Relaxed structures: Ti2N

In Ti2N, every Ti atom was replaced by Nb or Hf. Each began in the structure of Ti2N, and the atoms and the lattice relaxed within its symmetry.

Ti2N (I41/amd), relaxed in MS-PBEl (VASP):
{"group": "I4_1/amd", "origin": 2, "cell": {"a": 4.147, "c": 8.869}, "sites": [["N", "4b", 0, 0.25, 0.375], ["Ti", "8e", 0, 0.25, 0.1426]]}

Nb2N (I41/amd), relaxed in MS-PBEl (VASP):
{"group": "I4_1/amd", "origin": 2, "cell": {"a": 4.403, "c": 8.206}, "sites": [["N", "4b", 0, 0.25, 0.375], ["Nb", "8e", 0, 0.25, 0.113]]}

Hf2N (I41/amd), relaxed in r2SCAN (VASP):
{"group": "I4_1/amd", "origin": 2, "cell": {"a": 4.445, "c": 9.369}, "sites": [["Hf", "8e", 0, 0.25, 0.1392], ["N", "4b", 0, 0.25, 0.375]]}

Hf2N (I41/amd), relaxed in PBEsol (VASP):
{"group": "I4_1/amd", "origin": 2, "cell": {"a": 4.427, "c": 9.299}, "sites": [["Hf", "8e", 0, 0.25, 0.1393], ["N", "4b", 0, 0.25, 0.375]]}

Hf2N (I41/amd), relaxed in LDA (Quantum ESPRESSO):
{"group": "I4_1/amd", "origin": 2, "cell": {"a": 4.4, "c": 9.234}, "sites": [["Hf", "8e", 0, 0.25, 0.139], ["N", "4b", 0, 0.25, 0.375]]}

Hf2N (I41/amd), relaxed in MS-PBEl (VASP):
{"group": "I4_1/amd", "origin": 2, "cell": {"a": 4.45, "c": 9.337}, "sites": [["Hf", "8e", 0, 0.25, 0.1391], ["N", "4b", 0, 0.25, 0.375]]}

Hf2N (I41/amd), held on the lattice of Ti2N, relaxed in r2SCAN (VASP):
{"group": "I4_1/amd", "origin": 2, "cell": {"a": 4.135, "c": 8.864}, "sites": [["Hf", "8e", 0, 0.25, 0.1341], ["N", "4b", 0, 0.25, 0.375]]}

Hf2N (I41/amd), held on the lattice of Ti2N, relaxed in PBEsol (VASP):
{"group": "I4_1/amd", "origin": 2, "cell": {"a": 4.108, "c": 8.775}, "sites": [["Hf", "8e", 0, 0.25, 0.1336], ["N", "4b", 0, 0.25, 0.375]]}

Hf2N (I41/amd), held on the lattice of Ti2N, relaxed in MS-PBEl (VASP):
{"group": "I4_1/amd", "origin": 2, "cell": {"a": 4.147, "c": 8.87}, "sites": [["Hf", "8e", 0, 0.25, 0.1341], ["N", "4b", 0, 0.25, 0.375]]}
